Tetragonal Co3Ni5 from first principles

Co3Ni5 was modelled from Rh3Ni5 (I-4m2) by replacing Rh by Co.

We optimised the atoms and lattice with plane-wave PBEsol, keeping the symmetry. For comparison we relaxed it with the hybrid HSE06 and the machine-learned potential MACE-MPA-0.

Computing times, on virtual CPUs of a shared AMD EPYC server
Method | k-points | One run
PBEsol | 10×10×10 | 3.5 min on 1 CPU
HSE06 | 8×8×8 | 2.1 min on 16 CPUs
MACE-MPA-0 | n/a | under 1 s on 1 CPU
PBEsol+DMFT (w2dynamics) | 10×10×10 | not given
One run is the wall time to compute the 8-atom cell from scratch, at fixed geometry with those k-points, plus any analysis of its bands, orbitals and charges, which differs between methods. DMFT's k-points and times are for primitive cells, which can have fewer atoms, and one run covers its bands and all the iterations of its loop.

HSE06 tends to make a metal's bands too wide and its moments too large, so a GGA is often nearer to measurement. The density of states is a broadened average over interpolated bands, and can be 20% or more from the value at the Fermi level itself. Bulk Co3Ni5 was computed with parallel spins. At its relaxed geometry under PBEsol, one antiparallel start ends about 30 meV per magnetic atom higher, and no other order was tried.

data_Co3Ni5
_symmetry_space_group_name_H-M 'I-4m2'
_symmetry_Int_Tables_number 119
_cell_length_a 3.476
_cell_length_b 3.476
_cell_length_c 13.771
_cell_angle_alpha 90
_cell_angle_beta 90
_cell_angle_gamma 90
loop_
_atom_site_label
_atom_site_fract_x
_atom_site_fract_y
_atom_site_fract_z
Ni1 0 0 0
Ni2 0 0 0.2492
Ni3 0 0.5 0.1255
Co1 0 0 0.5
Co2 0.5 0 0.1228

At 0 K, PBEsol finds no imaginary vibration at the zone centre.

Formation energy (eV/atom): PBEsol gives 0.002, HSE06 gives −0.141, MACE-MPA-0 gives 0.002
Spin moment per atom (μB): PBEsol gives 1.04, HSE06 gives 1.23
Volume per atom (Å³): PBEsol gives 10.40, HSE06 gives 11.23, MACE-MPA-0 gives 10.96
Bulk modulus (GPa): PBEsol gives 234, MACE-MPA-0 gives 221
Density of states at E_F (states/eV per atom): PBEsol gives 1.21, HSE06 gives 0.22
Shear modulus (GPa): PBEsol gives 117, MACE-MPA-0 gives 112
Debye temperature from elasticity (K): PBEsol gives 536, MACE-MPA-0 gives 531

It has no band gap in PBEsol, and the states at the Fermi level are mainly Ni d and Co d. It has none in HSE06 either. Dynamical mean-field theory (PBEsol+DMFT in w2dynamics; U = 7.3 eV and J = 0.88 eV on Co d; U = 8.5 eV and J = 0.93 eV on Ni d) describes the paramagnet at 600 K. Such results depend on U and J. The paramagnet is a metal whose quasiparticles are damped, so its mass enhancement is rough. It has a mass enhancement of 2.5 and unscreened d moments of up to 1.2 μB.